Computed properties of CaPb2Te3 (Immm)

This crystal was modelled from CaSn2Te3 (Immm) by replacing Sn by Pb.

Structure relaxed by r2SCAN in the program VASP. Also run on that structure: the hybrid HSE06 (VASP). Relaxed separately: PBEsol (VASP) and the machine-learned potential MACE-MPA-0.

Computing times, on virtual CPUs of a shared Intel Xeon server
Method | k-points | One run
r2SCAN (VASP) | 6×6×6 | not given
PBEsol (VASP) | 6×6×6 | not given
GLLB-SC (GPAW) | 6×6×6 | 7.7 min on 2 CPUs
TASK (GPAW) | 6×6×6 | 16 min on 2 CPUs
DD-RSH-CAM (VASP) | 4×4×4 | not given
HSE06 (VASP) | 4×4×4 | not given
MACE-MPA-0 | n/a | under 1 s on 1 CPU
One run is the wall time to compute the 6-atom cell from scratch, at fixed geometry with those k-points, plus any analysis of its bands, orbitals and charges, which differs between methods. One run of DD-RSH-CAM (VASP) leaves out the run for its permittivity. Semilocal runs correct the energies, forces and stresses of HSE06 (VASP) for a coarse k-mesh, and a single run's time leaves them out.

Spin-orbit coupling is left out of the properties listed below, though the crystal holds Pb and Te. The HSE06 k-mesh is coarse, which can put its gap about 0.05 eV off.

Orthorhombic, Immm (No. 71), with a = 4.590 Å, b = 6.492 Å, c = 13.812 Å
Ca 2a (0, 0, 0)
Pb 4i (0, 0, 0.3328)
Te 2d (0, 1/2, 0), 4j (1/2, 0, 0.1627)

Ca has 6 Te at 3.21 to 3.25 Å.

Band gap (eV): r2SCAN gives 1.48, HSE06 gives 1.64, PBEsol gives 1.05
Formation energy (eV/atom): r2SCAN gives −0.970, PBEsol gives −0.787, MACE-MPA-0 gives −0.836
Volume per atom (Å³): r2SCAN gives 34.30, PBEsol gives 32.90, MACE-MPA-0 gives 34.79
Bulk modulus (GPa): r2SCAN gives 42, PBEsol gives 43, MACE-MPA-0 gives 37
Harmonic-mean electron mass (m_e): r2SCAN gives 0.172, HSE06 gives 0.167, PBEsol gives 0.155
Harmonic-mean hole mass (m_e): r2SCAN gives 0.18, HSE06 gives 0.18, PBEsol gives 0.15
Shear modulus (GPa): r2SCAN gives 25, PBEsol gives 24, MACE-MPA-0 gives 22

In r2SCAN the gap is indirect; the valence edge is mainly Te p and Pb s; the conduction edge is mainly Pb p. GLLB-SC in the program GPAW disagrees on the band gap, giving 2.07 eV.

At 0 K, PBEsol finds no imaginary vibration at the zone centre.